Relaxed structures from a DFT study of C on Ti's site in BaTiO3 (P4mm)

They can include metastable forms and reference structures, such as a clean host or a free molecule. Learned potentials proposed many of the starting structures, and made any amorphous part.

A periodic cell (Ba12CO36Ti11, charge +3, atomic moments summing to 0.9 μB), relaxed in r2SCAN:
60
Lattice="-3.972 -7.944 -4.1134 3.972 -7.944 4.1134 -7.944 3.972 4.1134" pbc="T T T"
Ti -6.078 -5.91 -2.152
O -3.904 -9.913 -2.06
O -7.9 -5.986 -2.051
O -2.073 -7.985 -1.978
O -5.844 -7.881 -2.033
O -3.65 -5.793 -1.891
O -1.94 -4.325 -1.948
C -2.515 -5.369 -1.418
O -2.112 -5.783 -0.241
Ba -7.891 -3.956 -0.141
O -1.933 -9.934 0.019
Ba -7.869 -7.93 -0.022
Ba -3.966 -7.88 0.025
O -9.894 -5.949 0.045
O -1.968 -1.97 0.026
O -1.927 -13.864 0.119
Ba 0.03 -7.962 0.051
O -5.938 -5.892 0.093
Ba -0.043 -3.939 0.056
Ba -4.074 -3.792 0.129
O -6.071 -1.947 0.24
Ti -2 -9.891 1.88
Ti -5.911 -5.899 1.947
O -9.176 -3.005 1.906
Ti -5.927 -9.857 2.039
O -3.922 -9.928 1.971
O -5.968 -7.911 2.012
O -1.982 -7.938 2.032
Ti -9.821 -6.121 1.989
O -1.938 -11.901 2.089
O 0.015 -9.931 2.142
Ti 1.937 -9.768 2.101
O -9.907 -7.965 2.077
O 1.981 -7.913 2.128
O -0.036 -5.955 2.067
O -7.967 -5.937 2.083
O -4 -5.936 2.104
O -1.992 -4.002 2.075
Ti -5.746 -1.923 2.066
O -3.951 -1.916 2.093
Ti -1.823 -1.911 2.089
O -6.02 -3.93 2.154
O -6.052 -0.038 2.155
Ti -1.974 -5.909 2.283
O -5.923 -9.957 3.8
O -1.948 -1.971 3.985
Ba -7.889 -11.815 4.14
Ba -7.84 -7.967 4.138
Ba -4.036 -7.966 4.126
Ba -0.003 -7.918 4.116
O -2.002 -6 4.117
Ba -3.959 -3.968 4.127
Ba -0.001 -3.958 4.101
O -6.036 -1.974 4.169
O -5.954 -5.976 4.338
O -1.986 -4.067 6.112
Ti -5.921 -1.972 6.053
O -4.027 -1.986 6.098
O -3.961 -5.983 6.247
Ti -2.101 -5.921 6.266

A periodic cell (Ba26CO78Ti25, charge +3, atomic moments summing to 0.9 μB), relaxed in r2SCAN:
130
Lattice="11.9159 3.972 0 0 11.9159 -4.1134 3.972 0 12.3402" pbc="T T T"
Ti 2.068 9.747 -2.162
Ti 10.073 13.898 -2.157
Ti 9.963 9.933 -2.145
Ti 5.981 9.951 -2.135
O 1.995 7.912 -1.993
O 5.936 7.947 -2.001
O 3.946 9.948 -1.993
O 7.927 9.949 -1.992
O 11.911 9.927 -1.995
O 1.885 11.867 -1.957
O 5.92 11.931 -1.986
O 9.96 11.946 -1.999
O 8.012 13.94 -2.005
O 11.959 13.931 -1.997
O 1.984 1.976 -0.28
Ba 0.052 0.038 -0.002
Ba 3.935 3.914 -0.004
Ba 7.915 3.958 -0.026
Ba 3.973 7.927 -0.019
Ba 11.958 7.924 0.023
Ba 7.905 7.954 -0.02
Ba 7.954 11.907 0.004
Ba 11.918 11.905 -0.014
O 5.925 5.929 0.131
O 9.965 5.968 0.07
O 1.981 9.933 0.104
O 5.94 9.908 0.115
O 9.942 9.91 0.124
Ba 4.018 11.912 0.069
O 9.963 13.917 0.097
O 5.859 1.981 0.219
O 1.981 5.898 0.185
O 2.768 0.926 1.937
Ti 1.97 10.032 1.942
Ti 9.951 13.913 1.934
Ti 5.825 5.946 1.972
Ti 9.76 5.97 2.032
Ti 1.927 6.103 2.018
Ti 5.933 9.939 1.964
Ti 9.901 9.933 1.958
O 7.931 13.887 2.031
Ti 6.207 1.983 2.085
O 5.878 3.932 2.131
O 10.03 4.048 2.105
O 3.933 5.899 2.14
O 7.96 5.925 2.085
O 1.967 7.92 2.11
O 5.93 7.89 2.104
O 9.949 7.903 2.119
O 3.954 9.917 2.101
O 7.955 9.896 2.095
O 11.938 9.871 2.149
O 5.946 11.87 2.06
O 9.944 11.895 2.092
O 11.918 13.9 2.103
O 2.028 3.638 2.179
O 12.259 6.121 2.219
C 1.454 2.596 2.704
O 1.858 2.177 3.881
O 5.877 1.976 4.06
Ba 7.93 3.972 4.134
Ba 11.904 4.02 4.139
Ba 3.955 7.968 4.097
Ba 7.908 7.962 4.097
Ba 3.974 11.927 4.104
Ba 7.931 11.921 4.061
Ba 11.887 11.948 4.109
Ba 3.978 3.983 4.181
O 5.954 5.965 4.215
O 9.925 5.973 4.183
O 5.947 9.902 4.199
O 13.884 9.916 4.227
O 9.948 13.908 4.208
O 13.89 13.923 4.233
Ba 11.774 8.084 4.274
O 9.899 9.956 4.254
Ti 5.925 9.935 6.042
Ti 9.908 13.929 6.045
O 3.88 1.978 6.13
Ti 5.941 5.984 6.059
Ti 9.905 5.972 6.071
Ti 9.884 9.982 6.1
Ti 13.883 9.99 6.084
O 5.952 11.891 6.113
Ti 13.883 13.949 6.073
Ti 5.972 2.015 6.209
O 5.95 3.964 6.167
O 9.928 3.967 6.203
O 13.877 3.976 6.164
O 3.968 5.947 6.214
O 7.952 5.948 6.203
O 11.906 5.958 6.192
O 5.954 7.934 6.207
O 9.917 7.933 6.232
O 13.868 7.93 6.23
O 3.982 9.935 6.223
O 7.941 9.923 6.217
O 11.914 9.947 6.248
O 9.937 11.925 6.223
O 13.91 11.905 6.223
O 11.922 13.906 6.242
Ti 13.875 6.044 6.4
O 5.925 1.982 8.082
Ba 8.001 11.885 8.104
Ba 3.982 3.984 8.227
Ba 7.944 3.96 8.181
Ba 11.888 3.989 8.229
O 13.866 5.967 8.237
Ba 3.983 7.934 8.18
Ba 7.963 7.924 8.175
Ba 11.923 11.932 8.205
O 5.965 5.967 8.322
O 9.922 5.95 8.348
Ba 11.88 7.977 8.255
O 5.97 9.925 8.352
O 9.92 9.937 8.352
O 13.903 9.934 8.361
O 13.946 13.927 8.352
O 3.91 1.988 10.241
O 7.959 1.983 10.22
O 5.949 3.99 10.24
Ti 5.974 5.875 10.156
Ti 9.913 5.96 10.193
Ti 5.974 1.948 10.307
O 9.922 3.959 10.345
O 13.9 3.98 10.34
O 7.933 5.934 10.348
O 11.912 5.955 10.346
O 13.886 7.936 10.338
Ti 13.913 5.982 10.374

A periodic cell (Ba12CO36Ti11, charge +3, net moment 1 μB), relaxed in HSE06:
60
Lattice="-3.972 -7.944 -4.1134 3.972 -7.944 4.1134 -7.944 3.972 4.1134" pbc="T T T"
Ti -6.145 -6.023 -2.18
O -1.95 -11.987 -2.005
O -3.921 -9.895 -1.955
O -5.931 -7.967 -1.986
O -7.964 -6.005 -1.973
O -4.02 -5.901 -1.999
O -3.1 -6.812 -1.934
Ba -0.066 -7.912 -0.058
Ba -7.905 -4 -0.045
Ba -3.917 -4.026 -0.04
O -1.99 -13.953 0.149
O -1.967 -9.927 0.091
Ba -4.034 -8.002 0.135
O -5.92 -2.017 0.123
O -1.909 -2.037 0.132
O -5.962 -9.947 0.159
O -5.972 -5.958 0.168
O -9.95 -5.939 0.214
O -1.96 -5.971 0.301
C -9.312 -1.468 1.424
Ti -6.018 -9.985 1.922
Ti -2.028 -9.974 1.934
Ti -5.763 -2.026 1.912
Ti -1.856 -2.009 1.932
O -9.757 -0.363 1.908
Ti -9.908 -6.239 1.999
Ti -5.945 -5.97 1.964
Ti -1.964 -5.937 1.997
O -8.296 -2.043 1.961
O -1.953 -11.967 2.102
O 0.139 -10.042 2.106
O -3.901 -9.944 2.1
O -1.909 -8.006 2.123
O -5.968 -7.909 2.128
O 0.081 -5.982 2.145
O -8.035 -5.875 2.145
O -3.977 -5.93 2.13
O -6.008 -3.92 2.13
O -3.963 -2.009 2.077
O -5.994 -0.039 2.129
O -5.94 -11.899 2.165
O -7.891 -9.956 2.157
O -1.925 -3.947 2.155
Ba -3.838 -7.859 3.935
Ba -3.949 -3.973 4.048
Ba -7.968 -0.081 4.032
Ba -7.905 -7.972 4.114
Ba 0.009 -7.992 4.061
Ba -0.019 -4.004 4.135
Ba -3.947 -0.035 4.079
O -5.939 -5.949 4.224
O -1.962 -5.959 4.296
O -5.967 -2.012 4.256
O -5.766 -9.821 4.387
Ti -5.969 -5.84 6.003
Ti -6.004 -2.053 6.048
Ti -2.058 -6.018 6.083
O -3.959 -6.002 6.224
O -5.933 -4.012 6.194
Ba -3.973 -4.025 8.142

A periodic cell (Ba12CO36Ti11, charge +2), relaxed in HSE06:
60
Lattice="-3.972 -7.944 -4.1134 3.972 -7.944 4.1134 -7.944 3.972 4.1134" pbc="T T T"
Ti -6.078 -6.004 -2.203
O -3.895 -9.858 -1.956
O -5.936 -7.983 -1.996
O -2.748 -6.613 -2.031
O -7.917 -6.021 -1.992
O -3.994 -5.935 -2.026
Ba -0.082 -7.899 -0.081
Ba -3.888 -4.052 -0.106
Ba -3.988 -11.924 0.04
Ba -3.975 -7.907 0.038
Ba -7.908 -3.988 -0.044
O -2.014 -13.948 0.115
O -1.97 -9.903 0.102
O -1.896 -2.051 0.124
O -5.9 -2.037 0.133
O -5.935 -9.915 0.189
O -9.943 -5.964 0.183
O -5.953 -5.948 0.19
O -1.962 -5.954 0.372
C -9.625 -1.69 1.475
Ti -2.033 -9.933 1.939
O -8.452 -2.187 1.911
Ti -5.729 -2.031 1.919
Ti -1.838 -2.01 1.918
O -9.873 -0.419 1.877
Ti -6.003 -9.918 1.965
Ti -9.901 -6.237 1.975
Ti -5.912 -5.954 1.982
O -1.953 -11.974 2.091
O -5.943 -11.947 2.146
O 0.13 -10.007 2.118
O -7.904 -9.949 2.125
O -3.898 -9.941 2.095
O 2.022 -7.97 2.095
O -5.965 -7.908 2.111
O -8.053 -5.873 2.139
Ti -1.966 -5.946 2.069
O 2.007 -4.037 2.1
O -5.997 -3.927 2.149
O -3.936 -2.017 2.09
O -5.989 -0.085 2.139
O -1.925 -8.01 2.159
O 0.076 -5.991 2.164
O -3.989 -5.935 2.174
O -1.906 -3.934 2.197
Ba -8.01 -0.132 3.955
Ba -7.898 -11.894 4.094
Ba -7.904 -7.967 4.138
Ba 0.01 -7.99 4.079
Ba -3.906 -7.939 4.055
Ba -3.934 -3.961 4.084
Ba -3.93 -0.019 4.069
O -5.843 -9.818 4.232
O -5.947 -5.931 4.236
O -1.966 -5.98 4.311
O -5.98 -2.022 4.25
Ti -5.976 -5.821 6.014
Ti -6.009 -2.041 6.05
Ti -2.056 -5.976 6.107
O -3.962 -6.015 6.23

A periodic cell (Ba12CO36Ti11), relaxed in HSE06:
60
Lattice="-3.972 -7.944 -4.1134 3.972 -7.944 4.1134 -7.944 3.972 4.1134" pbc="T T T"
C -2.568 -6.55 -2.58
Ti -6.11 -5.966 -2.156
O -2.08 -7.642 -2.095
O -3.646 -6.058 -2.081
O -1.964 -11.884 -2.011
O -3.896 -9.89 -1.992
O -5.89 -7.883 -1.978
O -7.896 -5.925 -2.002
Ba -3.897 -4.007 -0.091
Ba -3.96 -7.924 0.026
Ba -7.931 -3.952 -0.001
O -5.926 -9.911 0.112
O -2 -9.888 0.14
O -9.942 -5.962 0.114
O -5.906 -5.972 0.136
O -5.869 -2.001 0.073
O -1.981 -1.957 0.147
O -1.959 -13.892 0.15
O -1.992 -5.963 0.325
Ti -5.992 -9.943 1.878
Ti -9.969 -6.123 1.922
Ti -5.934 -1.996 1.907
Ti -1.997 -9.889 1.976
Ti -2.021 -5.962 2.049
Ti -5.945 -5.919 1.978
Ti -2.001 -2 1.955
O -1.892 -11.96 2.123
O -5.936 -11.88 2.143
O 1.989 -11.653 2.093
O -7.896 -9.927 2.131
O -0.021 -9.852 2.071
O 1.994 -7.867 2.101
O -7.982 -5.884 2.093
O -5.868 -3.998 2.085
O -7.66 -1.979 2.107
O -3.851 -1.953 2.142
O -5.877 0.06 2.1
O -3.969 -9.948 2.166
O -5.958 -7.98 2.165
O -1.999 -7.964 2.182
O -3.984 -5.979 2.184
O 0.049 -5.943 2.152
O -1.948 -3.933 2.155
Ba -8.01 -3.89 4.003
Ba -8.046 -0.094 3.965
Ba -7.947 -7.947 4.099
Ba -0.019 -7.949 4.079
O -6 -5.891 4.15
Ba -3.976 -3.968 4.062
Ba -0.003 -3.957 4.095
Ba -3.957 0.001 4.082
Ba -4.052 -8.014 4.163
O -1.964 -5.939 4.261
O -5.914 -1.972 4.262
O -6.068 -10.048 4.562
Ti -6.06 -5.963 5.985
Ti -2.076 -5.979 6.062
Ti -6.002 -2.047 6.055
O -3.931 -5.911 6.171
Ba -4.096 -4.085 8.073

A periodic cell (Ba12CO36Ti11, charge +1, net moment 1 μB), relaxed in HSE06:
60
Lattice="-3.972 -7.944 -4.1134 3.972 -7.944 4.1134 -7.944 3.972 4.1134" pbc="T T T"
C -2.515 -6.543 -2.596
Ti -6.143 -5.985 -2.155
O -3.61 -6.081 -2.11
O -1.969 -11.881 -1.993
O -3.916 -9.881 -1.991
O -5.902 -7.895 -1.964
O -7.943 -5.993 -2.001
Ba -3.858 -4.054 -0.143
Ba -0.088 -4.019 -0.072
Ba -3.973 -11.892 -0.021
Ba 0.001 -11.927 0.006
Ba -3.941 -7.915 0.003
Ba -7.921 -3.973 -0.026
O -5.825 -2.051 0.046
O -5.943 -9.909 0.125
O -2.009 -9.885 0.134
O -9.947 -5.969 0.119
O -5.926 -5.968 0.135
O -1.977 -13.907 0.158
O -1.989 -1.958 0.17
O -1.973 -5.962 0.325
Ti -5.778 -2.062 1.848
Ti -5.985 -9.913 1.884
Ti -9.938 -6.127 1.932
Ti -1.992 -9.884 1.962
O -0.036 -9.851 2.049
Ti -5.941 -5.964 1.97
Ti -2.005 -5.954 2.045
O -9.933 -3.64 2.018
Ti -1.949 -1.993 1.957
O -1.926 -11.99 2.11
O -5.941 -11.928 2.127
O 1.988 -11.639 2.099
O -5.966 -7.957 2.14
O 1.986 -7.877 2.127
O -7.997 -5.891 2.097
O -5.949 -3.946 2.08
O -3.886 -1.958 2.139
O -7.616 -1.744 2.108
O -5.987 -0.08 2.092
O -3.99 -9.955 2.166
O -7.877 -9.933 2.156
O -2.022 -7.966 2.181
O -4.014 -5.944 2.158
O 0.03 -5.943 2.173
O -1.958 -3.923 2.169
Ba 3.84 -8.046 3.984
Ba -7.989 -3.887 4.027
Ba -0.016 -7.941 4.058
O -5.996 -5.886 4.137
Ba -3.995 -3.963 4.066
Ba -3.992 -0.016 4.087
Ba -4.038 -7.994 4.151
O -1.989 -5.95 4.275
O -5.912 -1.995 4.309
O -6.022 -10.043 4.541
Ti -6.058 -5.961 5.971
Ti -2.103 -5.884 6.069
Ti -6.003 -2.054 6.079
O -3.94 -5.905 6.182

A periodic cell (Ba12CO36Ti11, charge +4, net moment 2 μB), relaxed in HSE06:
60
Lattice="-3.972 -7.944 -4.1134 3.972 -7.944 4.1134 -7.944 3.972 4.1134" pbc="T T T"
Ti -6.203 -5.984 -2.131
O -7.981 -5.981 -1.993
O -3.909 -9.842 -1.945
O -5.904 -7.942 -1.945
O -2.89 -7.032 -1.914
O -3.754 -6.205 -1.948
Ba -0.071 -7.912 -0.056
Ba -7.914 -3.983 -0.033
Ba -3.922 -3.987 -0.005
O -1.972 -9.94 0.114
O -5.94 -5.961 0.133
O -5.918 -2.004 0.129
O -1.94 -13.957 0.199
O -5.968 -9.96 0.153
Ba -4.055 -8.054 0.246
O -9.967 -5.935 0.192
O -1.92 -2.011 0.152
O -1.998 -5.988 0.287
C -9.308 -1.395 1.427
Ti -6.028 -10.018 1.916
Ti -1.999 -9.947 1.95
Ti -5.757 -2.016 1.915
Ti -1.847 -1.963 1.944
O -9.816 -0.323 1.923
Ti -9.916 -6.225 1.972
Ti -5.942 -5.968 1.953
Ti -1.95 -5.897 1.991
O -8.284 -1.946 1.962
O -1.889 -12.025 2.138
O -3.905 -9.972 2.121
O 0.117 -10.041 2.105
O -7.918 -9.948 2.137
O -1.914 -8.031 2.123
O -5.977 -7.897 2.125
O 0.065 -5.98 2.139
O -8.052 -5.866 2.124
O -3.999 -5.919 2.126
O 1.994 -4.033 2.092
O -6.013 -3.904 2.117
O -1.914 -3.948 2.14
O -3.955 -1.99 2.081
O -5.991 -0.015 2.123
O -5.964 -11.888 2.164
Ba -3.831 -7.847 3.917
Ba -3.958 -3.974 4.033
Ba -7.983 -0.056 4.042
Ba 0.013 -7.981 4.053
Ba -7.946 -7.949 4.075
Ba -0.013 -3.998 4.126
Ba -3.955 -0.031 4.089
O -5.967 -5.946 4.2
O -5.982 -1.999 4.235
O -1.974 -5.956 4.283
O -5.811 -9.812 4.44
Ti -5.995 -5.844 5.971
Ti -6.005 -2.041 6.018
Ti -2.092 -6.044 6.07
O -3.987 -6.005 6.2
O -5.956 -4.005 6.165
Ba -4.021 -4.057 8.06

A periodic cell (Ba12CO36Ti11, charge -2), relaxed in HSE06:
60
Lattice="-3.972 -7.944 -4.1134 3.972 -7.944 4.1134 -7.944 3.972 4.1134" pbc="T T T"
C -2.517 -5.951 -2.457
O -3.857 -5.947 -2.253
Ti -6.041 -5.942 -2.172
O -1.942 -11.989 -1.968
O -1.935 -8.297 -1.99
O -5.855 -7.9 -1.981
O -7.863 -5.93 -1.966
Ba -3.857 -7.908 -0.106
Ba -3.865 -4.025 -0.114
Ba -3.958 -11.912 -0.014
O -2.023 -13.889 0.127
O -5.874 -9.906 0.132
O -5.83 -5.99 0.121
Ba -7.992 -3.926 0.066
O -5.823 -2.021 0.072
O -2.023 -9.967 0.226
O -1.982 -1.942 0.157
O -2.01 -5.982 0.365
Ti -9.992 -6.041 1.846
Ti -5.971 -9.917 1.908
Ti -5.894 -2.018 1.907
Ti -1.971 -2.014 1.948
Ti -2.015 -9.9 2.03
O -7.846 -6.04 2.027
Ti -5.929 -5.952 1.954
O 2.031 -11.568 2.119
O -7.876 -9.925 2.075
O -0.01 -9.825 2.077
Ti -2.019 -5.979 2.086
O 0.032 -5.962 2.134
O -5.842 -4.002 2.059
O 0.014 -2.091 2.073
O -7.626 -1.993 2.077
O -5.863 0.043 2.063
O -1.899 -11.958 2.162
O -5.901 -11.868 2.172
O -3.955 -9.957 2.234
O -5.894 -7.995 2.174
O -2.007 -7.969 2.22
O 2.035 -7.86 2.151
O -3.961 -5.997 2.235
O -1.988 -3.952 2.168
O -3.846 -1.95 2.169
Ba -8.049 -3.895 3.934
Ba -8.06 -0.118 3.937
Ba -7.984 -7.89 4.036
Ba 0.011 -7.932 4.088
Ba -3.976 -3.96 4.083
Ba -3.935 0.001 4.073
O -5.967 1.892 4.125
Ba -4.063 -8.008 4.191
O -6 -5.849 4.155
O -5.923 -1.984 4.236
O -1.925 -5.921 4.275
O -6.203 -9.923 4.485
Ti -6.064 -5.877 5.988
Ti -5.998 -1.985 6.045
Ti -2.054 -5.979 6.101
O -3.892 -5.879 6.17
Ba -4.007 -3.989 8.153

A periodic cell (Ba12CO36Ti11, charge -1, net moment 1 μB), relaxed in HSE06:
60
Lattice="-3.972 -7.944 -4.1134 3.972 -7.944 4.1134 -7.944 3.972 4.1134" pbc="T T T"
C -2.5 -5.942 -2.528
O -3.69 -5.952 -2.128
Ti -6.109 -5.947 -2.127
O -1.94 -11.978 -1.983
O -1.959 -8.222 -2.008
O -5.845 -7.886 -1.974
O -7.89 -5.934 -1.978
Ba -3.888 -7.938 -0.051
Ba -3.901 -3.982 -0.051
O -5.89 -9.918 0.103
O -5.849 -5.986 0.104
Ba -7.968 -3.94 0.054
O -5.852 -2.005 0.082
O -1.974 -1.947 0.145
O -1.961 -13.888 0.178
O -2.01 -9.968 0.212
O -2.001 -5.977 0.314
Ti -5.971 -9.928 1.871
Ti -10 -5.996 1.861
Ti -5.943 -5.95 1.946
Ti -5.926 -1.997 1.921
Ti -1.981 -2.007 1.948
Ti -2.01 -9.909 2.023
O -7.851 -6.021 2.04
Ti -2.024 -5.97 2.046
O 1.996 -11.648 2.099
O -7.856 -9.925 2.112
O -0.006 -9.847 2.087
O 2.029 -7.873 2.135
O 0.044 -5.962 2.137
O -5.858 -4.006 2.065
O -1.979 -3.952 2.146
O 0.02 -2.069 2.082
O -7.659 -1.993 2.091
O -3.849 -1.95 2.146
O -5.879 0.046 2.079
O -1.89 -11.971 2.172
O -5.913 -11.872 2.173
O -3.952 -9.961 2.206
O -5.895 -7.998 2.161
O -1.998 -7.97 2.187
O -3.952 -5.989 2.198
Ba -8.007 -7.867 4.022
Ba -8.03 -3.912 3.966
Ba -8.04 -0.094 3.97
Ba 0.002 -7.935 4.074
Ba -3.983 -3.967 4.076
Ba 0.008 -3.976 4.075
Ba -3.961 -0.008 4.084
O -5.966 1.916 4.141
Ba -4.017 -7.972 4.155
O -5.989 -5.879 4.162
O -5.914 -1.987 4.239
O -1.949 -5.927 4.272
O -6.091 -9.925 4.511
Ti -6.06 -5.925 5.996
Ti -6.005 -1.989 6.045
Ti -2.076 -5.972 6.093
O -3.917 -5.901 6.185
Ba -4.035 -4.013 8.143

A periodic cell (Ba12CO36Ti11, charge +3, net moment 1 μB), relaxed in DD-RSH-CAM:
60
Lattice="-3.972 -7.944 -4.1134 3.972 -7.944 4.1134 -7.944 3.972 4.1134" pbc="T T T"
Ti -6.146 -6.026 -2.191
O -1.954 -11.995 -2.001
O -5.932 -7.957 -1.99
O -4.053 -5.871 -1.997
O -3.912 -9.899 -1.947
O -3.147 -6.78 -1.942
Ba -0.075 -7.913 -0.056
Ba -7.902 -4.005 -0.041
Ba -3.906 -4.023 -0.046
O -2.004 -13.959 0.149
O -1.972 -9.937 0.097
Ba -4.034 -8.002 0.148
O -5.909 -2.019 0.128
O -1.902 -2.032 0.144
O -5.961 -9.945 0.161
O -9.951 -5.952 0.229
O -5.973 -5.957 0.192
O -1.965 -5.973 0.319
C -9.31 -1.467 1.419
Ti -6.014 -9.985 1.917
Ti -2.029 -9.979 1.931
Ti -5.739 -2.027 1.906
Ti -1.844 -2.006 1.93
O -9.751 -0.369 1.895
Ti -9.908 -6.254 2.001
Ti -5.946 -5.969 1.974
Ti -1.963 -5.936 2.003
O -8.307 -2.044 1.957
O -1.965 -11.966 2.099
O 0.16 -10.042 2.103
O -3.894 -9.948 2.099
O -1.912 -8.018 2.126
O -5.967 -7.911 2.13
O 0.077 -5.984 2.14
O -3.987 -5.928 2.135
O -6.002 -3.91 2.133
O -3.946 -2.006 2.075
O -5.988 -0.045 2.121
O -3.997 1.934 2.135
O -5.942 -11.901 2.157
O -7.884 -9.956 2.151
O -8.049 -5.886 2.155
O -1.921 -3.945 2.153
Ba -3.831 -7.86 3.932
Ba 0.005 -8.005 4.045
Ba -3.947 -3.972 4.046
Ba -7.975 -0.081 4.021
Ba -7.901 -7.971 4.117
Ba -0.026 -4.006 4.135
Ba -3.945 -0.03 4.079
O -5.936 -5.94 4.222
O -1.963 -5.965 4.299
O -5.967 -2.01 4.261
O -5.766 -9.828 4.398
Ti -5.959 -5.819 5.992
Ti -6.007 -2.042 6.043
Ti -2.051 -6.025 6.077
O -3.957 -6.001 6.219
O -5.931 -3.998 6.19
Ba -3.966 -4.034 8.139

A periodic cell (Ba12CO36Ti11, charge +2), relaxed in DD-RSH-CAM:
60
Lattice="-3.972 -7.944 -4.1134 3.972 -7.944 4.1134 -7.944 3.972 4.1134" pbc="T T T"
Ti -6.077 -6 -2.219
O -3.892 -9.86 -1.957
O -5.923 -7.974 -2.005
O -2.78 -6.586 -2.048
O -7.918 -6.024 -1.992
O -4.011 -5.904 -2.046
Ba -0.092 -7.893 -0.089
Ba -3.881 -4.058 -0.117
Ba -3.993 -11.916 0.048
Ba -3.974 -7.9 0.03
Ba -7.9 -3.994 -0.036
O -2.018 -13.947 0.112
O -1.975 -9.912 0.118
O -5.887 -2.04 0.142
O -1.885 -2.046 0.135
O -5.923 -9.913 0.215
O -9.951 -5.981 0.176
O -5.949 -5.945 0.219
O -1.971 -5.96 0.392
C -9.656 -1.704 1.462
Ti -2.039 -9.927 1.943
O -8.505 -2.216 1.903
Ti -5.698 -2.034 1.921
Ti -1.831 -2.007 1.918
O -9.879 -0.435 1.854
Ti -6.005 -9.907 1.984
Ti -9.912 -6.255 1.955
Ti -5.893 -5.951 2
O -5.941 -11.96 2.147
O -1.956 -11.975 2.089
O 0.156 -10.006 2.118
O -7.891 -9.946 2.126
O -3.885 -9.938 2.109
O -5.963 -7.904 2.122
O -8.086 -5.876 2.141
Ti -1.96 -5.945 2.074
O 2.003 -4.051 2.101
O -3.911 -2.015 2.09
O -5.987 -0.1 2.132
O -1.927 -8.011 2.167
O 0.074 -5.991 2.158
O -3.991 -5.933 2.184
O -5.988 -3.917 2.157
O -1.899 -3.932 2.194
Ba -8.021 -0.146 3.937
Ba -7.898 -11.896 4.085
Ba -7.913 -7.955 4.13
Ba 0.011 -7.985 4.075
Ba -3.907 -7.95 4.06
Ba -3.92 -3.951 4.091
Ba -3.914 -0.016 4.07
O -5.871 -9.833 4.221
O -5.947 -5.921 4.232
O -1.963 -5.982 4.312
O -5.974 -2.018 4.26
Ti -5.969 -5.806 6.005
Ti -2.051 -5.967 6.102
Ti -6.011 -2.036 6.05
O -3.96 -6.022 6.224
O -5.915 -3.993 6.209

A periodic cell (Ba12CO36Ti11), relaxed in DD-RSH-CAM:
60
Lattice="-3.972 -7.944 -4.1134 3.972 -7.944 4.1134 -7.944 3.972 4.1134" pbc="T T T"
C -2.571 -6.554 -2.579
Ti -6.118 -5.966 -2.158
O -2.085 -7.635 -2.098
O -3.637 -6.064 -2.083
O -1.964 -11.893 -2.008
O -3.891 -9.897 -1.987
O -5.898 -7.879 -1.971
O -7.899 -5.925 -2.004
Ba -3.889 -4.011 -0.105
Ba -3.96 -7.919 0.019
Ba -7.938 -3.949 -0.004
O -5.926 -9.91 0.112
O -9.948 -5.971 0.119
O -5.862 -2.005 0.071
O -1.959 -13.897 0.159
O -2.002 -9.894 0.16
O -5.915 -5.974 0.154
O -1.978 -1.956 0.173
O -1.992 -5.962 0.349
Ti -5.992 -9.942 1.872
Ti -9.969 -6.138 1.913
Ti -5.919 -2 1.897
Ti -1.996 -9.881 1.983
Ti -5.939 -5.914 1.985
Ti -2 -2.005 1.965
O -1.892 -11.973 2.128
O -5.932 -11.878 2.129
O 1.993 -11.623 2.091
O -7.89 -9.929 2.125
O -0.02 -9.846 2.065
O 1.998 -7.87 2.105
Ti -2.022 -5.961 2.064
O -7.997 -5.884 2.093
O -5.869 -4 2.073
O -7.637 -1.977 2.101
O -3.854 -1.956 2.144
O -5.876 0.065 2.083
O -3.967 -9.947 2.163
O -5.959 -7.988 2.161
O -2.006 -7.965 2.185
O -3.986 -5.981 2.185
O 0.052 -5.948 2.156
O -1.955 -3.933 2.165
Ba -8.015 -3.879 3.99
Ba -8.048 -0.094 3.954
Ba -7.942 -7.951 4.102
Ba -0.012 -7.95 4.076
O -6.007 -5.882 4.141
Ba -3.985 -3.964 4.061
Ba 0.002 -3.958 4.096
Ba -3.965 0.002 4.08
Ba -4.063 -8.017 4.163
O -1.963 -5.937 4.258
O -5.915 -1.973 4.276
O -6.073 -10.054 4.57
Ti -6.068 -5.942 5.966
Ti -2.072 -5.98 6.055
Ti -6.008 -2.045 6.054
O -3.918 -5.905 6.16
Ba -4.091 -4.089 8.07

A periodic cell (Ba12CO36Ti11, charge -1, net moment 1 μB), relaxed in DD-RSH-CAM:
60
Lattice="-3.972 -7.944 -4.1134 3.972 -7.944 4.1134 -7.944 3.972 4.1134" pbc="T T T"
C -2.506 -5.944 -2.53
O -3.684 -5.953 -2.127
Ti -6.112 -5.944 -2.118
O -1.94 -11.977 -1.984
O -1.958 -8.252 -2.013
O -5.849 -7.884 -1.967
O -7.888 -5.932 -1.976
Ba -3.872 -7.938 -0.058
Ba -3.886 -3.988 -0.061
O -5.887 -9.917 0.096
O -5.849 -5.99 0.116
Ba -7.974 -3.942 0.051
O -5.845 -2.008 0.081
O -1.96 -13.886 0.196
O -2.01 -9.972 0.239
O -1.974 -1.942 0.162
O -1.998 -5.98 0.338
Ti -10.016 -6.013 1.842
Ti -5.972 -9.928 1.856
Ti -5.92 -1.998 1.91
Ti -1.986 -2.013 1.949
Ti -2.008 -9.901 2.034
O -7.847 -6.023 2.027
Ti -5.943 -5.949 1.951
O 1.998 -11.62 2.094
O -7.852 -9.925 2.104
O -0.004 -9.84 2.088
O 2.032 -7.869 2.136
Ti -2.03 -5.973 2.062
O 0.046 -5.96 2.145
O -5.857 -4.007 2.052
O 0.011 -2.076 2.076
O -7.643 -1.996 2.086
O -3.859 -1.956 2.144
O -5.882 0.047 2.067
O -1.893 -11.972 2.181
O -5.912 -11.867 2.161
O -3.959 -9.956 2.209
O -5.892 -8.003 2.15
O -2.001 -7.968 2.2
O -3.954 -5.99 2.201
O -1.983 -3.952 2.154
Ba -8.004 -7.868 4.019
Ba -8.037 -3.915 3.953
Ba -8.049 -0.098 3.957
Ba 0.01 -7.932 4.077
Ba -3.988 -3.969 4.072
Ba 0.02 -3.973 4.077
Ba -3.966 -0.011 4.079
O -5.974 1.911 4.136
Ba -4.022 -7.969 4.155
O -5.993 -5.872 4.166
O -5.915 -1.988 4.247
O -1.946 -5.925 4.28
O -6.096 -9.925 4.522
Ti -6.065 -5.909 5.987
Ti -6.013 -1.987 6.04
Ti -2.066 -5.973 6.098
O -3.904 -5.898 6.176
Ba -4.033 -4.007 8.141
